Relaxed structures: TaMoSe4

In TaMoSe4, one Se atom in 16 (next to 3 Mo) was replaced by P, S or Bi. All runs used one cell of 24 atoms, in which the atoms and the lattice relaxed.

P substituting for Se (next to 3 Mo) in TaMoSe4 (P-6m2), 1 in 16, relaxed in rev-vdW-DF2 (VASP):
{"group": "P3m1", "cell": {"a": 6.763, "c": 12.762}, "sites": [["Mo", "1b", "1/3", "2/3", 0.0032], ["Mo", "3d", 0.3306, 0.1653, 0.0027], ["P", "1a", 0, 0, 0.1164], ["Se", "1a", 0, 0, 0.8713], ["Se", "1b", "1/3", "2/3", 0.3661], ["Se", "1b", "1/3", "2/3", 0.6311], ["Se", "3d", 0.0022, 0.5011, 0.8737], ["Se", "3d", 0.3312, 0.1656, 0.3648], ["Se", "3d", 0.3335, 0.1668, 0.6329], ["Se", "3d", 0.5002, 0.0005, 0.1312], ["Ta", "1a", 0, 0, 0.5001], ["Ta", "3d", 0.5014, 0.0028, 0.4987]]}

S substituting for Se (next to 3 Mo) in TaMoSe4 (P-6m2), 1 in 16, relaxed in rev-vdW-DF2 (VASP):
{"group": "P3m1", "cell": {"a": 6.737, "c": 12.904}, "sites": [["Mo", "1b", "1/3", "2/3", 0.0015], ["Mo", "3d", 0.3292, 0.1646, 0.0016], ["S", "1a", 0, 0, 0.117], ["Se", "1a", 0, 0, 0.8708], ["Se", "1b", "1/3", "2/3", 0.3674], ["Se", "1b", "1/3", "2/3", 0.632], ["Se", "3d", 0.333, 0.1665, 0.367], ["Se", "3d", 0.3334, 0.1667, 0.6322], ["Se", "3d", 0.5, 0, 0.1296], ["Se", "3d", 0.5003, 0.0005, 0.8739], ["Ta", "1a", 0, 0, 0.4997], ["Ta", "3d", 0.5002, 0.0005, 0.4996]]}

Bi substituting for Se (next to 3 Mo) in TaMoSe4 (P-6m2), 1 in 16, relaxed in rev-vdW-DF2 (VASP):
{"group": "P3m1", "cell": {"a": 6.775, "c": 13.012}, "sites": [["Bi", "1a", 0, 0, 0.157], ["Mo", "1b", "1/3", "2/3", 0.9953], ["Mo", "3d", 0.3347, 0.1673, 0.994], ["Se", "1a", 0, 0, 0.8713], ["Se", "1b", "1/3", "2/3", 0.3698], ["Se", "1b", "1/3", "2/3", 0.6336], ["Se", "3d", 0.0002, 0.5001, 0.8682], ["Se", "3d", 0.0008, 0.5004, 0.1213], ["Se", "3d", 0.3334, 0.1667, 0.3717], ["Se", "3d", 0.3338, 0.1669, 0.6329], ["Ta", "1a", 0, 0, 0.5028], ["Ta", "3d", 0.0022, 0.5011, 0.5019]]}
